Crystal record: Cs2Be2Br5Cl (Cm)

Cs2Be2Br5Cl was modelled from CsBeCl3 (Cmc21) by replacing 83.3% of the Cl by Br in an ordered pattern.

Structure relaxed by r2SCAN in our DFT code. Also run on that structure: the hybrid HSE06 (our DFT code). Relaxed separately: PBEsol (our DFT code).

Computing times, on virtual CPUs of a shared AMD EPYC server
Method | k-points | One run
r2SCAN (our DFT code) | 5×5×5 | 97 s on 1 CPU
PBEsol (our DFT code) | 5×5×5 | 57 s on 1 CPU
MS2 (VASP) | 5×5×5 | not given
DD-RSH-CAM (VASP) | 3×3×3 | not given
HSE06 (our DFT code) | 3×3×3 | 66 s on 1 CPU
One run is the wall time to compute the 10-atom cell from scratch, at fixed geometry with those k-points, plus any analysis of its bands, orbitals and charges, which differs between methods. One run of DD-RSH-CAM (VASP) leaves out the run for its permittivity.

The formation energy's elemental references include the Br2 molecule.

The crystal is monoclinic (Cm). Its primitive cell in extended XYZ format, in Å:
10
Lattice="3.777 -7.1076 -0.0783 3.777 7.1076 0.0783 0 0.06 6.188" pbc="T T T"
Be 3.777 1.047 5.742
Be 3.777 -0.988 2.493
Br 3.777 1.04 3.422
Br 5.605 1.994 0.075
Br 1.958 -1.993 3.056
Br 1.949 1.994 0.075
Br 5.596 -1.993 3.056
Cl 3.777 -0.902 0.36
Cs 3.777 5.232 0.068
Cs 3.777 -5.223 3.096

Be has 3 Br at 2.15 to 2.32 and 1 Cl at 2.05 to 2.13 Å.

Property | r2SCAN | HSE06 | PBEsol
Band gap (eV) | 5.31 | 5.81 | 4.57
Formation energy (eV/atom) | −1.729 | n/a | −1.559
Volume per atom (Å³) | 33.22 | n/a | 32.35
Mean static permittivity | 5.5 | n/a | 6.0
Harmonic-mean electron mass (m_e) | 0.373 | n/a | 0.355
Harmonic-mean hole mass (m_e) | 1.88 | n/a | 1.71

In r2SCAN the gap is indirect; the valence edge is mainly Br p; the conduction edge is mainly Cs s. The hybrid DD-RSH-CAM in the program VASP disagrees on the band gap, giving 7.70 eV.

At 0 K, r2SCAN finds no imaginary vibration at the zone centre, though PBEsol finds almost no stiffness against one strain.